FeMoSi2 (P21)

The starting structure is that of MnGe (P2_13), with Mn replaced by equal parts of Mo and Fe and Ge replaced by Si in one ordered arrangement.

Method
The DFT code relaxed the cell in PBEsol, with the DFT code's soft PAW datasets, plane waves to 420 eV, Gaussian smearing of 0.1 eV. That geometry also served for r2SCAN+rVV10. A copy was also relaxed with the machine-learned potential PET-OMat-S.

Computing times, on virtual CPUs of a shared Intel Xeon (Granite Rapids) server
Method | k-points | One run
PBEsol | 8×8×8 | 64 s on 12 CPUs
r2SCAN+rVV10 | 8×8×8 | 7.9 min on 2 CPUs
PET-OMat-S | n/a | under 1 s on 1 CPU
One run is the wall time to compute the 8-atom cell from scratch, at fixed geometry with those k-points, plus any analysis of its bands, orbitals and charges, which differs between methods.

The density of states is a broadened average over interpolated bands, and can be 20% or more from the value at the Fermi level itself. The spins were started parallel, and another order may lie lower.

Structure
The crystal is monoclinic, P21 (No. 4), with a = 4.650 Å, b = 4.621 Å, c = 4.680 Å, β = 91.1°. Its sites are Si 2a (0.395, 0.347, 0.634), 2a (0.088, 0.149, 0.183); Fe 2a (0.114, 0.637, 0.358); Mo 2a (0.608, 0.366, 0.129).

Properties
Property | Method and value
Formation energy (eV/atom) | PBEsol gives −0.438, PET-OMat-S gives −0.339
Spin moment per atom (μB) | PBEsol gives 0.07, r2SCAN+rVV10 gives 0.45
Volume per atom (Å³) | PBEsol gives 12.57, PET-OMat-S gives 12.95
Bulk modulus (GPa) | PET-OMat-S gives 191
Density of states at E_F (states/eV per atom) | PBEsol gives 0.78, r2SCAN+rVV10 gives 0.55

It has no band gap in PBEsol, and the states at the Fermi level are mainly Fe d and Mo d.

Stability
At 0 K, PET-OMat-S finds no imaginary vibration in a supercell of 64 atoms.